Relaxed structures: AlB3N4

In AlB3N4, every Al atom was replaced by Sc, In or Sb. Each began in the structure of AlB3N4, and the atoms and the lattice relaxed within its symmetry.

AlB3N4 (Imm2), unstable to distortion according to a learned potential, relaxed in LDA (SIESTA):
{"group": "Imm2", "cell": {"a": 2.628, "b": 12.534, "c": 4.68}, "sites": [["Al", "2b", 0, 0.5, 0.0273], ["B", "2a", 0, 0, 0.0218], ["B", "4d", 0, 0.2494, 0.9788], ["N", "2a", 0, 0, 0.3142], ["N", "2b", 0, 0.5, 0.3872], ["N", "4d", 0, 0.2488, 0.646]]}

ScB3N4 (Imm2), unstable to distortion according to a learned potential, relaxed in LDA (SIESTA):
{"group": "Imm2", "cell": {"a": 2.653, "b": 11.622, "c": 5.019}, "sites": [["B", "2a", 0, 0, 0.0332], ["B", "4d", 0, 0.2492, 0.9683], ["N", "2a", 0, 0, 0.305], ["N", "2b", 0, 0.5, 0.4202], ["N", "4d", 0, 0.2449, 0.6282], ["Sc", "2b", 0, 0.5, 0.0484]]}

InB3N4 (Imm2), unstable to distortion according to a learned potential, relaxed in LDA (SIESTA):
{"group": "Imm2", "cell": {"a": 2.69, "b": 12.528, "c": 5.055}, "sites": [["B", "2a", 0, 0, 0.0144], ["B", "4d", 0, 0.2493, 0.9882], ["In", "2b", 0, 0.5, 0.0351], ["N", "2a", 0, 0, 0.2782], ["N", "2b", 0, 0.5, 0.404], ["N", "4d", 0, 0.2483, 0.6459]]}

SbB3N4 (Imm2), unstable to distortion according to a learned potential, relaxed in r2SCAN+D3(BJ) (VASP):
{"group": "Imm2", "cell": {"a": 2.623, "b": 13.096, "c": 6.125}, "sites": [["B", "2a", 0, 0, 0.8516], ["B", "4d", 0, 0.2602, 0.2357], ["N", "2a", 0, 0, 0.0851], ["N", "2b", 0, 0.5, 0.2419], ["N", "4d", 0, 0.2431, 0.7368], ["Sb", "2b", 0, 0.5, 0.8763]]}

SbB3N4 (Imm2), held on the lattice of AlB3N4, relaxed in r2SCAN+D3(BJ) (VASP):
{"group": "Imm2", "cell": {"a": 2.631, "b": 13.363, "c": 4.689}, "sites": [["B", "2a", 0, 0, 0.9278], ["B", "4d", 0, 0.2533, 0.0557], ["N", "2a", 0, 0, 0.1997], ["N", "2b", 0, 0.5, 0.3507], ["N", "4d", 0, 0.2502, 0.7235], ["Sb", "2b", 0, 0.5, 0.9633]]}

SbB3N4 (Imm2), held on the lattice of AlB3N4, relaxed in LDA (SIESTA):
{"group": "Imm2", "cell": {"a": 2.628, "b": 12.533, "c": 4.68}, "sites": [["B", "2a", 0, 0, 0.0576], ["B", "4d", 0, 0.2555, 0.9605], ["N", "2a", 0, 0, 0.7837], ["N", "2b", 0, 0.5, 0.633], ["N", "4d", 0, 0.2494, 0.2918], ["Sb", "2b", 0, 0.5, 0.0212]]}
